Orthorhombic Rh3AgB4 from first principles

The starting structure is that of RhB (P6_3/mmc), with 1/4 of the Rh replaced by Ag in one ordered arrangement.

Method
PBE: plane-wave DFT (GPAW), gave the structure
PET-OMAD-S: machine-learned potential, relaxed for itself

Computing times, on virtual CPUs of a shared server
Method | k-points | One run
PBE (GPAW) | 11×10×6 | 2.4 min on 4 CPUs
PET-OMAD-S | n/a | under 1 s on 1 CPU
One run is the wall time to compute the 8-atom cell from scratch, at fixed geometry with those k-points, plus any analysis of its bands, orbitals and charges, which differs between methods.

A machine-learned potential finds that this structure, once disturbed, distorts and gains at least 18 meV per atom. The density of states is a broadened average over interpolated bands, and can be 20% or more from the value at the Fermi level itself. The k-mesh alone can make changes of about 3% in the density of states, so its trend here is hardly resolved.

Structure
The crystal is orthorhombic, Pmm2 (No. 25), with a = 3.585 Å, b = 3.785 Å, c = 6.306 Å. Its sites are B 2g (0, 0.254, 0.018), 2h (1/2, 0.252, 0.482); Rh 1c (1/2, 0, 0.165), 1d (1/2, 1/2, 0.830), 1b (0, 1/2, 0.333); Ag 1a (0, 0, 0.673).

Properties
Method | Formation energy (eV/atom) | Volume per atom (Å³) | Bulk modulus (GPa) | Density of states at E_F (states/eV per atom)
PBE | 0.034 | 10.70 | n/a | 0.61
PET-OMAD-S | −0.091 | 10.33 | 247 | n/a

It has no band gap in PBE, and the states at the Fermi level are mainly Rh d.

Stability
At 0 K, PET-OMAD-S finds it unstable, with imaginary vibration in a supercell of 32 atoms (down to 147i cm⁻¹). In PBE it is unstable against its elements.